Relaxed structures: PtTe

In PtTe, one Pt atom in 14 was replaced by Be, Zr or Re. All runs used one cell of 28 atoms, in which the atoms and the lattice relaxed.

Be substituting for Pt in PtTe (R-3m), 1 in 14, relaxed in r2SCAN+rVV10:
{"group": "R3", "cell": {"a": 10.466, "c": 20.139}, "sites": [["Be", "3a", 0, 0, 0.8675], ["Pt", "3a", 0, 0, 0.1308], ["Pt", "9b", 0.0449, 0.2301, 0.7988], ["Pt", "9b", 0.047, 0.2382, 0.5368], ["Pt", "9b", 0.1425, 0.7143, 0.1302], ["Pt", "9b", 0.1435, 0.7159, 0.8701], ["Te", "3a", 0, 0, 0.4024], ["Te", "3a", 0, 0, 0.598], ["Te", "9b", 0.0437, 0.2385, 0.0714], ["Te", "9b", 0.0498, 0.2379, 0.2654], ["Te", "9b", 0.1406, 0.7125, 0.4002], ["Te", "9b", 0.1506, 0.7125, 0.5943]]}

Be substituting for Pt in PtTe (R-3m), 1 in 14, relaxed in rVV10:
{"group": "R3", "cell": {"a": 10.669, "c": 20.562}, "sites": [["Be", "3a", 0, 0, 0.1334], ["Pt", "3a", 0, 0, 0.8694], ["Pt", "9b", 0.0483, 0.8095, 0.5365], ["Pt", "9b", 0.0493, 0.8101, 0.7963], ["Pt", "9b", 0.1425, 0.428, 0.1296], ["Pt", "9b", 0.1493, 0.4379, 0.8678], ["Te", "3a", 0, 0, 0.4015], ["Te", "3a", 0, 0, 0.598], ["Te", "9b", 0.0449, 0.8188, 0.072], ["Te", "9b", 0.0461, 0.807, 0.2668], ["Te", "9b", 0.1382, 0.4284, 0.596], ["Te", "9b", 0.1449, 0.4283, 0.4008]]}

Zr substituting for Pt in PtTe (R-3m), 1 in 14, relaxed in r2SCAN+rVV10:
{"group": "R3", "cell": {"a": 10.554, "c": 20.402}, "sites": [["Pt", "3a", 0, 0, 0.8696], ["Pt", "9b", 0.0469, 0.8093, 0.7969], ["Pt", "9b", 0.0479, 0.8111, 0.5348], ["Pt", "9b", 0.1345, 0.4179, 0.8706], ["Pt", "9b", 0.1431, 0.4293, 0.1293], ["Te", "3a", 0, 0, 0.4023], ["Te", "3a", 0, 0, 0.5961], ["Te", "9b", 0.0481, 0.806, 0.0644], ["Te", "9b", 0.0493, 0.809, 0.2612], ["Te", "9b", 0.1431, 0.4297, 0.4042], ["Te", "9b", 0.1562, 0.4301, 0.5996], ["Zr", "3a", 0, 0, 0.1487]]}

Zr substituting for Pt in PtTe (R-3m), 1 in 14, relaxed in rVV10:
{"group": "R3", "cell": {"a": 10.766, "c": 20.779}, "sites": [["Pt", "3a", 0, 0, 0.1302], ["Pt", "9b", 0.0463, 0.237, 0.5376], ["Pt", "9b", 0.0496, 0.2478, 0.7964], ["Pt", "9b", 0.143, 0.7139, 0.8702], ["Pt", "9b", 0.1436, 0.7139, 0.1316], ["Te", "3a", 0, 0, 0.4035], ["Te", "3a", 0, 0, 0.5986], ["Te", "9b", 0.0471, 0.2369, 0.2637], ["Te", "9b", 0.0595, 0.2367, 0.0666], ["Te", "9b", 0.1414, 0.7146, 0.6019], ["Te", "9b", 0.1425, 0.7159, 0.4044], ["Zr", "3a", 0, 0, 0.8502]]}

Re substituting for Pt in PtTe (R-3m), 1 in 14, relaxed in r2SCAN+rVV10:
{"group": "R3", "cell": {"a": 10.512, "c": 20.207}, "sites": [["Pt", "3a", 0, 0, 0.1319], ["Pt", "9b", 0.045, 0.2361, 0.5381], ["Pt", "9b", 0.0479, 0.2482, 0.7987], ["Pt", "9b", 0.1401, 0.7122, 0.1324], ["Pt", "9b", 0.1448, 0.7165, 0.8717], ["Re", "3a", 0, 0, 0.8429], ["Te", "3a", 0, 0, 0.4057], ["Te", "3a", 0, 0, 0.6007], ["Te", "9b", 0.0511, 0.2385, 0.2664], ["Te", "9b", 0.0546, 0.2369, 0.0679], ["Te", "9b", 0.1437, 0.7132, 0.404], ["Te", "9b", 0.1559, 0.7135, 0.5936]]}

Re substituting for Pt in PtTe (R-3m), 1 in 14, relaxed in rVV10:
{"group": "R3", "cell": {"a": 10.719, "c": 20.64}, "sites": [["Pt", "3a", 0, 0, 0.1315], ["Pt", "9b", 0.0456, 0.2366, 0.5383], ["Pt", "9b", 0.0479, 0.2462, 0.799], ["Pt", "9b", 0.1409, 0.713, 0.132], ["Pt", "9b", 0.1446, 0.7163, 0.8718], ["Re", "3a", 0, 0, 0.8437], ["Te", "3a", 0, 0, 0.4048], ["Te", "3a", 0, 0, 0.6008], ["Te", "9b", 0.0513, 0.2388, 0.2668], ["Te", "9b", 0.0533, 0.2368, 0.0674], ["Te", "9b", 0.1429, 0.7138, 0.4032], ["Te", "9b", 0.1558, 0.713, 0.5944]]}
